Relaxed structures: MgZn2Se2Te

Films of MgZn2Se2Te with (010) faces were cut to different thicknesses. Each has the bulk's composition, and bare surfaces. Indices refer to the conventional cell of the ordered crystal (Cm). The in-plane lattice was held at the bulk's, and all atoms relaxed.

MgZn2Se2Te (Cm), relaxed in HSE06 (VASP):
{"group": "Cm", "cell": {"a": 13.87, "b": 4.198, "c": 5.93, "beta": 115.11}, "sites": [["Mg", "2a", 0.4896, 0.5, 0.0051], ["Se", "2a", 0.3316, 0.5, 0.5716], ["Se", "2a", 0.4993, 0, 0.2629], ["Te", "2a", 0.1709, 0, 0.9148], ["Zn", "2a", 0.1689, 0.5, 0.6459], ["Zn", "2a", 0.3398, 0, 0.3496]]}

The (010) surface of MgZn2Se2Te (Cm), 4.2 Å film, relaxed in HSE06 (VASP):
12
Lattice="12.5589 0.0102 0 -0.0248 5.9296 0 0 0 15.081" pbc="T T F"
Te 4.092 1.674 6.031
Se 8.486 1.668 6.43
Se 12.502 1.813 6.449
Mg 6.34 2.741 7.18
Zn 2.028 2.781 7.158
Zn 10.453 2.7 7.369
Zn 4.161 5.66 7.712
Mg 0.048 5.701 7.901
Zn 8.296 5.751 7.923
Se 6.21 4.773 8.632
Se 2.194 4.627 8.651
Te 10.359 4.644 9.05

The (010) surface of MgZn2Se2Te (Cm), 4.2 Å film, relaxed in PBEsol (VASP):
12
Lattice="12.4573 -0.0002 0 -0.0295 5.9013 0 0 0 15.081" pbc="T T F"
Te 4.043 1.656 6.052
Se 8.426 1.645 6.41
Se 12.401 1.823 6.423
Mg 6.289 2.711 7.229
Zn 2.009 2.769 7.182
Zn 10.366 2.674 7.368
Zn 4.123 5.625 7.713
Mg 0.046 5.662 7.852
Zn 8.223 5.719 7.899
Se 2.183 4.595 8.671
Se 6.158 4.773 8.658
Te 10.256 4.606 9.029

The (010) surface of MgZn2Se2Te (Cm), 4.2 Å film, relaxed in r2SCAN (VASP):
12
Lattice="12.5161 0.0101 0 -0.0247 5.9197 0 0 0 15.081" pbc="T T F"
Te 4.064 1.671 6.03
Se 8.469 1.665 6.43
Se 12.459 1.826 6.472
Mg 6.319 2.728 7.187
Zn 2.027 2.769 7.182
Zn 10.413 2.695 7.386
Zn 4.142 5.65 7.695
Mg 0.048 5.683 7.895
Zn 8.272 5.734 7.899
Se 6.189 4.78 8.609
Se 2.199 4.62 8.651
Te 10.31 4.636 9.051

The (010) surface of MgZn2Se2Te (Cm), 6.2 Å film, relaxed in HSE06 (VASP):
18
Lattice="12.5589 0.0102 0 -0.0248 5.9296 0 0 0 17.162" pbc="T T F"
Te 4.101 1.457 6.243
Se 8.408 1.474 6.412
Se 0.003 1.575 6.367
Mg 6.363 2.868 6.828
Zn 10.466 2.6 6.899
Zn 1.991 2.782 6.934
Mg 0.115 0.25 8.581
Zn 4.185 0.174 8.581
Zn 8.288 0.293 8.581
Se 2.128 4.574 8.581
Te 10.386 4.589 8.581
Se 6.259 4.708 8.581
Zn 1.991 2.782 10.228
Zn 10.466 2.6 10.263
Mg 6.363 2.868 10.334
Se 8.408 1.474 10.75
Se 0.003 1.575 10.795
Te 4.101 1.457 10.919

The (010) surface of MgZn2Se2Te (Cm), 6.2 Å film, relaxed in PBEsol (VASP):
18
Lattice="12.4573 -0.0002 0 -0.0295 5.9013 0 0 0 17.162" pbc="T T F"
Te 4.044 1.425 6.257
Se 8.357 1.436 6.415
Se -0.001 1.583 6.358
Mg 6.312 2.839 6.853
Zn 10.38 2.572 6.951
Zn 1.97 2.758 6.984
Zn 4.154 0.185 8.581
Mg 0.121 0.274 8.581
Zn 8.219 0.303 8.581
Se 2.124 4.561 8.581
Te 10.284 4.572 8.581
Se 6.204 4.71 8.581
Zn 10.38 2.572 10.211
Zn 1.97 2.758 10.178
Mg 6.312 2.839 10.309
Se 8.357 1.436 10.747
Se -0.001 1.583 10.804
Te 4.044 1.425 10.905

The (010) surface of MgZn2Se2Te (Cm), 6.2 Å film, relaxed in r2SCAN (VASP):
18
Lattice="12.5161 0.0101 0 -0.0247 5.9197 0 0 0 17.162" pbc="T T F"
Te 4.08 1.455 6.25
Se 8.39 1.47 6.421
Se 0.002 1.577 6.371
Mg 6.347 2.871 6.831
Zn 10.435 2.583 6.934
Zn 1.978 2.767 6.957
Mg 0.121 0.247 8.581
Zn 4.164 0.183 8.581
Zn 8.249 0.297 8.581
Se 2.129 4.564 8.581
Te 10.343 4.585 8.581
Se 6.232 4.713 8.581
Zn 10.435 2.583 10.228
Zn 1.978 2.767 10.205
Mg 6.347 2.871 10.331
Se 8.39 1.47 10.741
Se 0.002 1.577 10.791
Te 4.08 1.455 10.912

The (010) surface of MgZn2Se2Te (Cm), 8.3 Å film, relaxed in HSE06 (VASP):
24
Lattice="12.5589 0.0102 0 -0.0248 5.9296 0 0 0 19.2431" pbc="T T F"
Te 4.084 1.463 6.128
Se 12.549 1.614 6.316
Se 8.429 1.45 6.409
Zn 10.463 2.575 6.992
Zn 1.994 2.741 6.988
Mg 6.352 2.741 6.966
Zn 4.172 0.031 8.337
Mg 0.113 0.221 8.443
Zn 8.308 0.191 8.492
Se 2.106 4.532 8.617
Se 6.266 4.653 8.617
Te 10.405 4.534 8.689
Te 4.138 1.564 10.554
Se 8.398 1.572 10.626
Se -0.001 1.683 10.626
Zn 2.017 3.151 10.751
Mg 6.38 3.191 10.8
Zn 10.439 3 10.906
Zn 4.171 5.535 12.251
Mg 0.061 5.7 12.277
Zn 8.261 5.711 12.255
Se 2.138 4.409 12.834
Se 6.257 4.574 12.927
Te 10.351 4.433 13.115

The (010) surface of MgZn2Se2Te (Cm), 8.3 Å film, relaxed in PBEsol (VASP):
24
Lattice="12.4573 -0.0002 0 -0.0295 5.9013 0 0 0 19.2431" pbc="T T F"
Te 4.02 1.427 6.161
Se 12.441 1.631 6.31
Se 8.382 1.416 6.42
Mg 6.295 2.68 7.044
Zn 10.376 2.553 7.054
Zn 1.974 2.714 7.055
Zn 4.137 0.028 8.358
Mg 0.121 0.243 8.433
Zn 8.246 0.19 8.496
Se 2.096 4.509 8.646
Se 6.211 4.651 8.634
Te 10.311 4.512 8.71
Te 4.097 1.562 10.533
Se 8.339 1.558 10.597
Se -0.002 1.701 10.61
Zn 2.003 3.14 10.747
Mg 6.334 3.194 10.81
Zn 10.351 2.978 10.885
Zn 4.133 5.503 12.189
Mg 0.052 5.631 12.199
Zn 8.188 5.665 12.188
Se 2.138 4.367 12.823
Se 6.198 4.582 12.933
Te 10.234 4.378 13.082

The (010) surface of MgZn2Se2Te (Cm), 8.3 Å film, relaxed in r2SCAN (VASP):
24
Lattice="12.5161 0.0101 0 -0.0247 5.9197 0 0 0 19.2431" pbc="T T F"
Te 4.05 1.455 6.148
Se 12.504 1.624 6.327
Se 8.409 1.439 6.418
Zn 10.425 2.564 7.01
Zn 1.978 2.74 7.015
Mg 6.329 2.727 6.978
Zn 4.156 0.035 8.353
Mg 0.12 0.229 8.451
Zn 8.29 0.186 8.494
Se 2.106 4.523 8.63
Se 6.246 4.653 8.614
Te 10.372 4.524 8.685
Te 4.126 1.559 10.558
Se 8.376 1.568 10.613
Se 0.001 1.688 10.629
Zn 2.02 3.141 10.749
Mg 6.366 3.194 10.792
Zn 10.402 3 10.89
Zn 4.154 5.519 12.233
Zn 8.223 5.705 12.228
Mg 0.059 5.682 12.265
Se 2.139 4.394 12.825
Se 6.233 4.579 12.916
Te 10.295 4.42 13.095
